Relaxed structures: TaNbAl6

In TaNbAl6, one Al atom in 24 (next to 8 Al and 4 Ta) was replaced by Fe or Hg. All runs used one cell of 32 atoms, in which the atoms and the lattice relaxed.

Fe substituting for Al (next to 8 Al and 4 Ta) in TaNbAl6 (P4/mmm), 1 in 24, spin-polarized, relaxed in PBE (VASP):
{"group": "I4/mmm", "cell": {"a": 7.702, "c": 17.179}, "sites": [["Al", "2b", 0, 0, 0.5], ["Al", "4c", 0, 0.5, 0], ["Al", "8f", 0.25, 0.25, 0.25], ["Al", "16n", 0, 0.2472, 0.1222], ["Al", "16n", 0, 0.2505, 0.3752], ["Fe", "2a", 0, 0, 0], ["Nb", "4d", 0, 0.5, 0.25], ["Nb", "4e", 0, 0, 0.2496], ["Ta", "8h", 0.2486, 0.2486, 0.5]]}

Hg substituting for Al (next to 8 Al and 4 Ta) in TaNbAl6 (P4/mmm), 1 in 24, relaxed in PBE (VASP):
{"group": "I4/mmm", "cell": {"a": 7.752, "c": 17.274}, "sites": [["Al", "2b", 0, 0, 0.5], ["Al", "4c", 0, 0.5, 0], ["Al", "8f", 0.25, 0.25, 0.25], ["Al", "16n", 0, 0.249, 0.375], ["Al", "16n", 0, 0.2528, 0.1253], ["Hg", "2a", 0, 0, 0], ["Nb", "4d", 0, 0.5, 0.25], ["Nb", "4e", 0, 0, 0.2487], ["Ta", "8h", 0.2432, 0.2432, 0.5]]}
